Relaxed structures: MoTe2

A uniaxial stress strained MoTe2 along [1-100]. Positive strain is tensile. The atoms and the rest of the lattice relaxed, so that the only stress is the imposed one.

MoTe2 (P63/mmc), relaxed in rev-vdW-DF2 (Quantum ESPRESSO):
{"group": "P6_3/mmc", "cell": {"a": 3.549, "c": 14.102}, "sites": [["Mo", "2c", "1/3", "2/3", 0.25], ["Te", "4f", "1/3", "2/3", 0.6211]]}

MoTe2 (P63/mmc), +0.75% uniaxial strain along [1-100], relaxed in rev-vdW-DF2 (Quantum ESPRESSO):
{"group": "Cmcm", "cell": {"a": 3.543, "b": 6.193, "c": 14.08}, "sites": [["Mo", "4c", 0, 0.3332, 0.25], ["Te", "8f", 0, 0.3342, 0.6212]]}

MoTe2 (P63/mmc), +0.75% uniaxial strain along [1-100], relaxed in r2SCAN+rVV10 (VASP):
{"group": "Cmcm", "cell": {"a": 3.54, "b": 6.188, "c": 14.183}, "sites": [["Mo", "4c", 0, 0.3333, 0.25], ["Te", "8f", 0, 0.3341, 0.6236]]}

MoTe2 (P63/mmc), +1.5% uniaxial strain along [1-100], relaxed in rev-vdW-DF2 (Quantum ESPRESSO):
{"group": "Cmcm", "cell": {"a": 3.537, "b": 6.24, "c": 14.058}, "sites": [["Mo", "4c", 0, 0.3331, 0.25], ["Te", "8f", 0, 0.335, 0.6213]]}

MoTe2 (P63/mmc), +1.5% uniaxial strain along [1-100], relaxed in r2SCAN+rVV10 (VASP):
{"group": "Cmcm", "cell": {"a": 3.534, "b": 6.234, "c": 14.161}, "sites": [["Mo", "4c", 0, 0.3331, 0.25], ["Te", "8f", 0, 0.3349, 0.6237]]}

MoTe2 (P63/mmc), +2.25% uniaxial strain along [1-100], relaxed in rev-vdW-DF2 (Quantum ESPRESSO):
{"group": "Cmcm", "cell": {"a": 3.531, "b": 6.286, "c": 14.036}, "sites": [["Mo", "4c", 0, 0.333, 0.25], ["Te", "8f", 0, 0.3358, 0.6214]]}

MoTe2 (P63/mmc), +2.25% uniaxial strain along [1-100], relaxed in r2SCAN+rVV10 (VASP):
{"group": "Cmcm", "cell": {"a": 3.529, "b": 6.281, "c": 14.138}, "sites": [["Mo", "4c", 0, 0.333, 0.25], ["Te", "8f", 0, 0.3356, 0.6237]]}

MoTe2 (P63/mmc), +2.25% uniaxial strain along [1-100], other dimensions held, relaxed in rev-vdW-DF2 (Quantum ESPRESSO):
{"group": "Cmcm", "cell": {"a": 3.549, "b": 6.286, "c": 14.101}, "sites": [["Mo", "4c", 0, 0.3331, 0.25], ["Te", "8f", 0, 0.3353, 0.6221]]}

MoTe2 (P63/mmc), +2.25% uniaxial strain along [1-100], other dimensions held, relaxed in r2SCAN+rVV10 (VASP):
{"group": "Cmcm", "cell": {"a": 3.546, "b": 6.281, "c": 14.205}, "sites": [["Mo", "4c", 0, 0.3342, 0.25], ["Te", "8f", 0, 0.334, 0.6245]]}
